Relaxed structures: CoGa

The amount of Ca in CoGa was varied, by putting it in place of one Ga atom in cells of 32, 16 and 8 atoms. In each cell the atoms and the lattice relaxed.

CoGa (Pm-3m), relaxed in MS2 (GPAW):
{"group": "Pm-3m", "cell": {"a": 2.849}, "sites": [["Co", "1a", 0, 0, 0], ["Ga", "1b", 0.5, 0.5, 0.5]]}

Ca substituting for Ga in CoGa (Pm-3m), 6.25% Ca, relaxed in r2SCAN (our DFT code):
{"group": "Fm-3m", "cell": {"a": 11.476}, "sites": [["Ca", "4b", 0, 0, 0.5], ["Co", "32f", 0.1243, 0.1243, 0.1243], ["Co", "32f", 0.1308, 0.1308, 0.3692], ["Ga", "4a", 0, 0, 0], ["Ga", "8c", 0.25, 0.25, 0.25], ["Ga", "24d", 0, 0.25, 0.25], ["Ga", "24e", 0, 0, 0.2502]]}

Ca substituting for Ga in CoGa (Pm-3m), 6.25% Ca, relaxed in PBEsol (our DFT code):
{"group": "Fm-3m", "cell": {"a": 11.453}, "sites": [["Ca", "4b", 0, 0, 0.5], ["Co", "32f", 0.1241, 0.1241, 0.1241], ["Co", "32f", 0.1309, 0.1309, 0.3691], ["Ga", "4a", 0, 0, 0], ["Ga", "8c", 0.25, 0.25, 0.25], ["Ga", "24d", 0, 0.25, 0.25], ["Ga", "24e", 0, 0, 0.2507]]}

Ca substituting for Ga in CoGa (Pm-3m), 6.25% Ca, relaxed in HSE06 (our DFT code):
{"group": "Fm-3m", "cell": {"a": 11.456}, "sites": [["Ca", "4b", 0, 0, 0.5], ["Co", "32f", 0.1247, 0.1247, 0.1247], ["Co", "32f", 0.1302, 0.1302, 0.3698], ["Ga", "4a", 0, 0, 0], ["Ga", "8c", 0.25, 0.25, 0.25], ["Ga", "24d", 0, 0.25, 0.25], ["Ga", "24e", 0, 0, 0.2496]]}

Ca substituting for Ga in CoGa (Pm-3m), 12.5% Ca, relaxed in r2SCAN (our DFT code):
{"group": "Pm-3m", "cell": {"a": 5.792}, "sites": [["Ca", "1a", 0, 0, 0], ["Co", "8g", 0.2609, 0.2609, 0.2609], ["Ga", "1b", 0.5, 0.5, 0.5], ["Ga", "3c", 0, 0.5, 0.5], ["Ga", "3d", 0, 0, 0.5]]}

Ca substituting for Ga in CoGa (Pm-3m), 12.5% Ca, relaxed in PBEsol (our DFT code):
{"group": "Pm-3m", "cell": {"a": 5.775}, "sites": [["Ca", "1a", 0, 0, 0], ["Co", "8g", 0.2607, 0.2607, 0.2607], ["Ga", "1b", 0.5, 0.5, 0.5], ["Ga", "3c", 0, 0.5, 0.5], ["Ga", "3d", 0, 0, 0.5]]}

Ca substituting for Ga in CoGa (Pm-3m), 12.5% Ca, relaxed in HSE06 (our DFT code):
{"group": "Pm-3m", "cell": {"a": 5.781}, "sites": [["Ca", "1a", 0, 0, 0], ["Co", "8g", 0.2604, 0.2604, 0.2604], ["Ga", "1b", 0.5, 0.5, 0.5], ["Ga", "3c", 0, 0.5, 0.5], ["Ga", "3d", 0, 0, 0.5]]}

Ca substituting for Ga in CoGa (Pm-3m), 25% Ca, relaxed in r2SCAN (our DFT code):
{"group": "Im-3m", "cell": {"a": 5.885}, "sites": [["Ca", "2a", 0, 0, 0], ["Co", "8c", 0.25, 0.25, 0.25], ["Ga", "6b", 0, 0, 0.5]]}

Ca substituting for Ga in CoGa (Pm-3m), 25% Ca, relaxed in PBEsol (our DFT code):
{"group": "Im-3m", "cell": {"a": 5.857}, "sites": [["Ca", "2a", 0, 0, 0], ["Co", "8c", 0.25, 0.25, 0.25], ["Ga", "6b", 0, 0, 0.5]]}

Ca substituting for Ga in CoGa (Pm-3m), 25% Ca, relaxed in MS2 (GPAW):
{"group": "Im-3m", "cell": {"a": 5.892}, "sites": [["Ca", "2a", 0, 0, 0], ["Co", "8c", 0.25, 0.25, 0.25], ["Ga", "6b", 0, 0, 0.5]]}

Ca substituting for Ga in CoGa (Pm-3m), 25% Ca, relaxed in HSE06 (our DFT code):
{"group": "Im-3m", "cell": {"a": 5.881}, "sites": [["Ca", "2a", 0, 0, 0], ["Co", "8c", 0.25, 0.25, 0.25], ["Ga", "6b", 0, 0, 0.5]]}
